Orthorhombic TaNbRu5Rh from first principles

This crystal was derived from TaNbRu5Ir (Pmm2; itself made from TaRu3 by substitution) by replacing Ir by Rh.

How was it computed?
We optimised the atoms and lattice with plane-wave PBE in Quantum ESPRESSO, keeping the symmetry. For comparison we relaxed it with the machine-learned potential PET-OMat-S and AM05 (VASP).

Computing times, on virtual CPUs of a shared server
Method | k-points | One run
PBE (Quantum ESPRESSO) | 9×9×5 | 3.2 min on 8 CPUs
AM05 (VASP) | 9×9×5 | not given
r2SCAN (VASP) | 9×9×5 | not given
PET-OMat-S | n/a | under 1 s on 1 CPU
One run is the wall time to compute the 8-atom cell from scratch, at fixed geometry with those k-points, plus any analysis of its bands, orbitals and charges, which differs between methods.

The density of states is a broadened average over interpolated bands, and can be 20% or more from the value at the Fermi level itself.

Where are the atoms?
{"space_group": "Pmm2 (No. 25)", "abc_angstrom": [3.891, 3.908, 7.758], "angles": [90, 90, 90], "sites": [["Nb", "1d", 0.5, 0.5, 0.2481], ["Ru", "1c", 0.5, 0, 0.0002], ["Ru", "1a", 0, 0, 0.7499], ["Ru", "1b", 0, 0.5, 0], ["Ru", "1c", 0.5, 0, 0.5002], ["Ru", "1a", 0, 0, 0.2502], ["Ta", "1d", 0.5, 0.5, 0.7511], ["Rh", "1b", 0, 0.5, 0.5004]]}

What does the calculation predict?
Property | PBE | PET-OMat-S | AM05
Formation energy (eV/atom) | −0.234 | −0.212 | −0.223
Volume per atom (Å³) | 14.75 | 14.80 | 14.20
Bulk modulus (GPa) | n/a | 251 | n/a
Density of states at E_F (states/eV per atom) | 1.10 | n/a | 1.04

It has no band gap in PBE, and the states at the Fermi level are mainly Ru d.

What is known of its stability?
At 0 K, PET-OMat-S finds no imaginary vibration in a supercell of 32 atoms.